Relaxed structures: Y2InAlN4

One point defect at a time was put into Y2InAlN4: Al vacancy; O interstitial. The perfect cell has 32 atoms. Its lattice was held, and the atoms relaxed.

Y2InAlN4 (Pm), relaxed in HSE06:
{"group": "Pm", "cell": {"a": 5.465, "b": 3.59, "c": 6.25, "beta": 90.05}, "sites": [["Al", "1a", 0.9909, 0, 0.996], ["In", "1b", 0.0067, 0.5, 0.4993], ["N", "1a", 0.0926, 0, 0.6955], ["N", "1a", 0.6514, 0, 0.0025], ["N", "1b", 0.0883, 0.5, 0.139], ["N", "1b", 0.6131, 0.5, 0.4987], ["Y", "1a", 0.5132, 0, 0.6744], ["Y", "1b", 0.5167, 0.5, 0.1613]]}

Y2InAlN4 (Pm), relaxed in r2SCAN+D3(BJ)-ATM:
{"group": "Pm", "cell": {"a": 5.459, "b": 3.586, "c": 6.259, "beta": 90.07}, "sites": [["Al", "1a", 0.991, 0, 0.9964], ["In", "1b", 0.0087, 0.5, 0.4987], ["N", "1a", 0.0915, 0, 0.697], ["N", "1a", 0.6517, 0, 0.0027], ["N", "1b", 0.0867, 0.5, 0.1375], ["N", "1b", 0.6138, 0.5, 0.4984], ["Y", "1a", 0.5134, 0, 0.6747], ["Y", "1b", 0.5161, 0.5, 0.1614]]}

A neutral Al vacancy in Y2InAlN4 (Pm), 32-atom cell, spin-polarized, relaxed in HSE06:
31
Lattice="-5.462 0 6.2478 5.467 0 6.2526 -5.4645 7.1798 -0.0024" pbc="T T T"
Al -0.057 0 0.095
N 0.695 0 1.9
Y -2.678 3.594 2.05
In 0.028 1.79 2.974
In -5.436 5.39 2.972
N -2.121 1.772 3.112
N -2.117 5.327 3.209
N 0.629 2.443 5.019
N -4.835 4.737 5.017
Y -2.704 1.843 5.21
Y -8.168 5.336 5.207
Y 2.848 1.803 5.295
Y -2.616 5.376 5.293
N -5.018 1.727 5.465
N 0.447 5.452 5.467
N -2.015 0 6.142
N 3.526 0 6.342
Al -5.527 3.427 6.268
N -7.364 3.613 6.255
N -1.9 3.567 6.258
Al -0.062 3.753 6.27
N -4.953 3.611 8.108
N 0.512 3.569 8.111
Y -2.307 0 8.333
Y 2.58 0 8.334
Y -2.675 3.586 8.3
N 0.343 0 8.5
N -2.119 5.408 9.362
N -2.115 1.852 9.459
In 0.027 1.865 9.484
In -5.437 5.315 9.482

A neutral Al vacancy in Y2InAlN4 (Pm), 32-atom cell, spin-polarized, relaxed in PBEsol:
31
Lattice="-5.4168 0 6.2505 5.4269 0 6.2597 -5.4218 7.1744 -0.0046" pbc="T T T"
Al -0.025 0 0.059
N 0.69 0 1.881
Y -2.662 3.584 2.051
In 0.04 1.781 2.981
In -5.382 5.394 2.977
N -2.125 1.748 3.092
N -2.114 5.321 3.225
N 0.519 2.401 5.025
N -4.902 4.774 5.02
Y -2.537 1.799 5.239
Y -7.959 5.375 5.234
Y 2.683 1.794 5.286
Y -2.739 5.381 5.281
N -4.887 1.711 5.47
N 0.535 5.464 5.475
N -1.802 0 6.198
Al -5.477 3.408 6.238
N -7.337 3.546 6.247
Al -0.055 3.766 6.243
N 3.495 0 6.298
N -1.915 3.628 6.252
N -4.931 3.611 8.098
N 0.491 3.564 8.102
Y -2.302 0 8.334
Y 2.564 0 8.304
Y -2.657 3.591 8.306
N 0.323 0 8.577
N -2.12 5.426 9.347
N -2.109 1.854 9.48
In 0.04 1.914 9.548
In -5.382 5.261 9.544

A neutral Al vacancy in Y2InAlN4 (Pm), 32-atom cell, spin-polarized, relaxed in r2SCAN:
31
Lattice="-5.4747 0 6.2668 5.4815 0 6.2731 -5.4781 7.1881 -0.0031" pbc="T T T"
Al -0.047 0 0.065
N 0.669 0 1.89
Y -2.692 3.59 2.054
In 0.024 1.792 2.987
In -5.454 5.396 2.984
N -2.131 1.765 3.118
N -2.127 5.332 3.219
N 0.577 2.442 5.036
N -4.901 4.746 5.033
Y -2.625 1.803 5.256
Y 2.782 1.802 5.3
Y -8.103 5.385 5.253
Y -2.696 5.386 5.297
N -4.986 1.718 5.479
N 0.492 5.47 5.482
N -1.889 0 6.212
N 3.543 0 6.33
Al -5.544 3.413 6.272
N -7.388 3.579 6.268
N -1.91 3.609 6.271
Al -0.065 3.775 6.275
N -4.975 3.612 8.117
N 0.503 3.577 8.12
Y -2.385 0 8.35
Y 2.622 0 8.337
Y -2.688 3.598 8.324
N 0.369 0 8.585
N -2.127 5.423 9.388
N -2.124 1.856 9.489
In 0.021 1.904 9.54
In -5.457 5.284 9.537

A neutral Al vacancy in Y2InAlN4 (Pm), 32-atom cell, spin-polarized, relaxed in r2SCAN+D3(BJ)-ATM:
31
Lattice="-5.4546 0 6.255 5.4625 0 6.2623 -5.4585 7.1725 -0.0036" pbc="T T T"
Al -0.042 0 0.065
N 0.685 0 1.88
Y -2.683 3.583 2.051
In 0.026 1.779 2.975
In -5.433 5.393 2.971
N -2.13 1.755 3.106
N -2.122 5.317 3.223
N 0.553 2.428 5.027
N -4.906 4.744 5.023
Y -2.596 1.801 5.245
Y -8.055 5.372 5.241
Y 2.753 1.794 5.295
Y -2.705 5.379 5.291
N -4.953 1.713 5.472
N 0.505 5.459 5.476
N -1.838 0 6.192
N 3.531 0 6.321
Al -5.523 3.402 6.261
N -7.366 3.563 6.255
N -1.908 3.609 6.259
Al -0.064 3.771 6.264
N -4.963 3.605 8.104
N 0.496 3.568 8.107
Y -2.334 0 8.338
Y 2.586 0 8.317
Y -2.679 3.59 8.31
N 0.334 0 8.554
N -2.126 5.417 9.365
N -2.118 1.855 9.482
In 0.028 1.9 9.532
In -5.431 5.272 9.528

A neutral O interstitial in Y2InAlN4 (Pm), 32-atom cell, relaxed in HSE06:
33
Lattice="-5.462 0 6.2478 5.467 0 6.2526 -5.4645 7.1798 -0.0024" pbc="T T T"
N -4.939 7.131 1.855
Y -2.723 3.591 2.025
In -0.009 1.723 2.962
N -2.162 1.79 3.116
N -2.116 5.366 3.137
In -5.467 5.431 3.195
N 0.563 1.216 5.045
Y -2.654 1.77 5.235
Y 2.906 1.775 5.23
Y -2.667 5.391 5.235
Y -8.165 5.339 5.255
N -5.001 1.787 5.377
N -4.989 5.29 5.402
N 0.448 5.488 5.396
O 0.88 2.524 5.692
N -1.888 3.583 6.21
N -7.397 7.135 6.216
Al 5.409 0.004 6.268
N -7.343 3.595 6.271
Al -5.51 3.569 6.282
Al -5.546 6.975 6.252
N -1.908 7.152 6.266
Al -0.082 3.889 6.396
N -5.003 7.15 8.125
N -4.927 3.566 8.163
N 0.446 3.7 8.237
Y -2.634 3.591 8.285
Y -8.108 7.168 8.284
Y -2.722 7.165 8.28
N -2.079 1.797 9.35
In 0.046 1.806 9.35
In -5.442 5.359 9.383
N -2.154 5.396 9.409

A neutral O interstitial in Y2InAlN4 (Pm), 32-atom cell, relaxed in PBEsol:
33
Lattice="-5.4168 0 6.2505 5.4269 0 6.2597 -5.4218 7.1744 -0.0046" pbc="T T T"
N -4.895 7.123 1.85
Y -2.697 3.59 2.027
In 0.004 1.724 2.966
N -2.159 1.787 3.118
N -2.103 5.363 3.141
In -5.408 5.434 3.202
N 0.559 1.215 5.048
Y -2.642 1.767 5.235
Y 2.904 1.772 5.235
Y -2.645 5.386 5.236
Y -8.1 5.335 5.253
N -4.977 1.786 5.383
N -4.954 5.288 5.409
N 0.44 5.484 5.403
O 0.889 2.504 5.726
N -1.883 3.574 6.207
N -7.353 7.131 6.211
Al 5.376 0.008 6.271
N -7.294 3.597 6.273
Al -5.458 3.564 6.279
Al -5.499 6.972 6.251
N -1.902 7.14 6.273
Al -0.079 3.889 6.4
N -4.972 7.139 8.125
N -4.887 3.566 8.158
N 0.441 3.706 8.24
Y -2.602 3.589 8.289
Y -8.026 7.164 8.288
Y -2.699 7.158 8.286
N -2.06 1.799 9.358
In 0.07 1.807 9.355
In -5.379 5.351 9.394
N -2.14 5.391 9.415

A neutral O interstitial in Y2InAlN4 (Pm), 32-atom cell, relaxed in r2SCAN:
33
Lattice="-5.4747 0 6.2668 5.4815 0 6.2731 -5.4781 7.1881 -0.0031" pbc="T T T"
N -4.953 7.14 1.854
Y -2.734 3.597 2.029
In -0.006 1.73 2.972
N -2.167 1.794 3.125
N -2.119 5.374 3.147
In -5.477 5.443 3.21
N 0.567 1.197 5.056
Y 2.917 1.776 5.246
Y -2.661 1.77 5.252
Y -8.189 5.342 5.27
Y -2.675 5.397 5.25
N -5.019 1.788 5.402
N -5.004 5.295 5.429
N 0.445 5.495 5.424
O 0.888 2.53 5.714
N -1.886 3.586 6.228
N -7.412 7.139 6.235
Al 5.421 0.006 6.289
N -7.357 3.598 6.292
Al -5.524 3.571 6.299
Al -5.563 6.979 6.274
N -1.909 7.159 6.287
Al -0.083 3.893 6.414
N -5.019 7.155 8.143
N -4.939 3.573 8.178
Y -2.636 3.597 8.309
N 0.442 3.712 8.255
Y -8.126 7.178 8.308
Y -2.731 7.175 8.305
N -2.078 1.802 9.379
In 0.053 1.811 9.379
In -5.45 5.363 9.417
N -2.156 5.405 9.44

A neutral O interstitial in Y2InAlN4 (Pm), 32-atom cell, relaxed in r2SCAN+D3(BJ)-ATM:
33
Lattice="-5.4546 0 6.255 5.4625 0 6.2623 -5.4585 7.1725 -0.0036" pbc="T T T"
N -4.94 7.122 1.85
Y -2.721 3.589 2.026
In -0.004 1.726 2.966
N -2.162 1.791 3.122
N -2.111 5.362 3.142
In -5.454 5.431 3.206
N 0.561 1.198 5.046
Y -2.649 1.765 5.243
Y 2.907 1.772 5.235
Y -2.666 5.385 5.241
Y -8.16 5.329 5.261
N -4.999 1.784 5.39
N -4.988 5.282 5.419
N 0.442 5.485 5.411
O 0.883 2.532 5.693
N -1.882 3.577 6.216
N -7.387 7.122 6.224
Al 5.405 0.008 6.276
N -7.331 3.589 6.28
Al -5.501 3.56 6.286
Al -5.54 6.964 6.263
N -1.902 7.143 6.275
Al -0.083 3.888 6.404
N -5.001 7.139 8.128
N -4.924 3.567 8.164
N 0.44 3.702 8.241
Y -2.626 3.589 8.294
Y -8.098 7.162 8.293
Y -2.716 7.159 8.29
N -2.069 1.797 9.362
In 0.059 1.806 9.363
In -5.426 5.353 9.402
N -2.149 5.392 9.425
